Crystal record: Cs2MoOF5 (I4mm)

The starting structure is a calculated one from the Alexandria database (agm005167578).

How was it computed?
HSE06: hybrid DFT (our DFT code), gave the structure
r2SCAN: meta-GGA DFT (our DFT code), relaxed for itself
SevenNet-l3i5+D3(BJ): machine-learned potential, relaxed for itself

Computing times, on virtual CPUs of a shared AMD EPYC server
Method | k-points | One run
HSE06 (our DFT code) | 5×5×5 | 91 s on 4 CPUs
r2SCAN (our DFT code) | 5×5×5 | 94 s on 2 CPUs
r2SCAN+D3(BJ) (our DFT code) | 5×5×5 | 50 s on 1 CPU
HSEsol (our DFT code) | 3×3×3 | 67 s on 1 CPU
SevenNet-l3i5+D3(BJ) | n/a | under 1 s on 1 CPU
One run is the wall time to compute the 9-atom cell from scratch, at fixed geometry with those k-points, plus any analysis of its bands, orbitals and charges, which differs between methods.

Bulk Cs2MoOF5 was computed with parallel spins. At its relaxed geometry under PBEsol, the lower of two antiparallel starts ends within 15 meV per magnetic atom, so the true order is left open.

Where are the atoms?
data_Cs2MoOF5
_symmetry_space_group_name_H-M 'I4mm'
_symmetry_Int_Tables_number 107
_cell_length_a 6.588
_cell_length_b 6.588
_cell_length_c 9.25
_cell_angle_alpha 90
_cell_angle_beta 90
_cell_angle_gamma 90
loop_
_atom_site_label
_atom_site_fract_x
_atom_site_fract_y
_atom_site_fract_z
O1 0 0 0.9418
F1 0 0 0.5423
F2 0.2912 0.2912 0.2371
Mo1 0 0 0.7593
Cs1 0 0.5 0.0011

What is known of its stability?
At 0 K, PBEsol in our DFT code finds no imaginary vibration at the zone centre.

What does the calculation predict?
Band gap (eV): HSE06 gives 3.34, r2SCAN gives 1.69
Formation energy (eV/atom): HSE06 gives −2.781, r2SCAN gives −2.915
Spin moment per atom (μB): HSE06 gives 0.11, r2SCAN gives 0.11
Volume per atom (Å³): HSE06 gives 22.31, r2SCAN gives 21.14, SevenNet-l3i5+D3(BJ) gives 21.65
Bulk modulus (GPa): SevenNet-l3i5+D3(BJ) gives 14

Local-orbital LDA in the program SIESTA disagrees on the band gap, giving 0.84 eV. PBEsol+DMFT in the program w2dynamics has no result, as its self-consistent loop didn't settle.